Computed properties of MgIr2Ga2 (P4/mbm)

The starting structure is a calculated one from the Open Quantum Materials Database.

Method
We optimised the atoms and lattice with plane-wave r2SCAN in VASP, keeping the symmetry. For comparison we relaxed it with PBEsol (GPAW), the machine-learned potential MACE-MPA-0 and OFR2 (VASP).

Computing times, on virtual CPUs of a shared Intel Xeon server
Method | k-points | One run
r2SCAN (VASP) | 4×4×11 | not given
r2SCAN (GPAW) | 4×4×11 | 5.9 min on 8 CPUs
PBEsol (GPAW) | 4×4×11 | 1.7 min on 2 CPUs
SCAN (VASP) | 4×4×11 | not given
OFR2 (VASP) | 4×4×11 | not given
HSE06 (VASP) | 4×4×10 | not given
HSE12s (VASP) | 4×4×10 | not given
MACE-MPA-0 | n/a | under 1 s on 1 CPU
One run is the wall time to compute the 10-atom cell from scratch, at fixed geometry with those k-points, plus any analysis of its bands, orbitals and charges, which differs between methods. HSE06 (VASP) takes its exact exchange from every second k-point along each axis.

A machine-learned potential finds that this structure, once disturbed, distorts and gains at least 11 meV per atom. OFR2 is an orbital-free form of r2SCAN, made for metals, which takes the density's Laplacian in place of the kinetic energy density. The density of states is a broadened average over interpolated bands, and can be 20% or more from the value at the Fermi level itself. The k-mesh alone can make changes of about 3% in the density of states, so its trend here is hardly resolved.

Structure
The crystal is tetragonal (P4/mbm). Its primitive cell in extended XYZ format, in Å:
10
Lattice="7.2355 0 0 0 7.2355 0 0 0 2.8806" pbc="T T T"
Mg 0 0 0
Mg 3.618 3.618 0
Ga 2.642 6.26 0
Ga 4.593 0.976 0
Ga 0.976 2.642 0
Ga 6.26 4.593 0
Ir 1.175 4.793 1.44
Ir 6.061 2.443 1.44
Ir 2.443 1.175 1.44
Ir 4.793 6.061 1.44

Stability
At 0 K, PBEsol finds it unstable against strain.

Properties
Property | r2SCAN | PBEsol | MACE-MPA-0 | OFR2
Formation energy (eV/atom) | −0.537 | −0.462 | −0.461 | −0.485
Volume per atom (Å³) | 15.08 | 15.08 | 15.42 | 14.90
Density of states at E_F (states/eV per atom) | 0.24 | 0.25 | n/a | 0.25
Highest phonon at Γ (cm⁻¹) | n/a | 287 | 245 | n/a

It has no band gap in r2SCAN, and the states at the Fermi level are mainly Ir d. It has none in HSE06 or HSE12s either.